Relaxed structures: Mo2Se3Te

Biaxial strain was applied to Mo2Se3Te in the (0001) plane. Positive strain is tensile. The atoms and the rest of the lattice relaxed, so that the only stress is the imposed one.

Mo2Se3Te (P3m1), -2% biaxial strain in the (0001) plane, relaxed in PBE+D3(BJ) (VASP):
{"group": "P3m1", "cell": {"a": 3.264, "c": 13.075}, "sites": [["Mo", "1a", 0, 0, 0.2539], ["Mo", "1c", "2/3", "1/3", 0.7393], ["Se", "1a", 0, 0, 0.6119], ["Se", "1c", "2/3", "1/3", 0.1255], ["Se", "1c", "2/3", "1/3", 0.3826], ["Te", "1a", 0, 0, 0.8868]]}

Mo2Se3Te (P3m1), -3% biaxial strain in the (0001) plane, relaxed in PBE+D3(BJ) (VASP):
{"group": "P3m1", "cell": {"a": 3.231, "c": 13.134}, "sites": [["Mo", "1a", 0, 0, 0.2539], ["Mo", "1c", "2/3", "1/3", 0.7393], ["Se", "1a", 0, 0, 0.6116], ["Se", "1c", "2/3", "1/3", 0.1251], ["Se", "1c", "2/3", "1/3", 0.3829], ["Te", "1a", 0, 0, 0.8873]]}

Mo2Se3Te (P3m1), -3% biaxial strain in the (0001) plane, other dimensions held, relaxed in PBE+D3(BJ) (VASP):
{"group": "P3m1", "cell": {"a": 3.231, "c": 12.968}, "sites": [["Mo", "1a", 0, 0, 0.254], ["Mo", "1c", "2/3", "1/3", 0.7391], ["Se", "1a", 0, 0, 0.61], ["Se", "1c", "2/3", "1/3", 0.1238], ["Se", "1c", "2/3", "1/3", 0.3844], ["Te", "1a", 0, 0, 0.8887]]}
